Relaxed structures: SiC

The crystal structure of SiC was changed from P3m1 to NiAs type, zinc blende or P63mc. The composition was held, and the atoms and the lattice relaxed within each structure's symmetry.

SiC (P3m1), unstable to distortion according to a learned potential, relaxed in PBE (VASP):
{"group": "P3m1", "cell": {"a": 2.988, "c": 16.615}, "sites": [["C", "1a", 0, 0, 0.2848], ["C", "1a", 0, 0, 0.6207], ["C", "1b", "1/3", "2/3", 0.4375], ["C", "1b", "1/3", "2/3", 0.774], ["C", "1c", "2/3", "1/3", 0.4676], ["C", "1c", "2/3", "1/3", 0.927], ["Si", "1a", 0, 0, 0.1695], ["Si", "1a", 0, 0, 0.7344], ["Si", "1b", "1/3", "2/3", 0.3231], ["Si", "1b", "1/3", "2/3", 0.8879], ["Si", "1c", "2/3", "1/3", 0.0419], ["Si", "1c", "2/3", "1/3", 0.5816]]}

SiC (P63/mmc), relaxed in PBE (VASP):
{"group": "P6_3/mmc", "cell": {"a": 2.871, "c": 4.753}, "sites": [["C", "2c", "1/3", "2/3", 0.25], ["Si", "2a", 0, 0, 0]]}
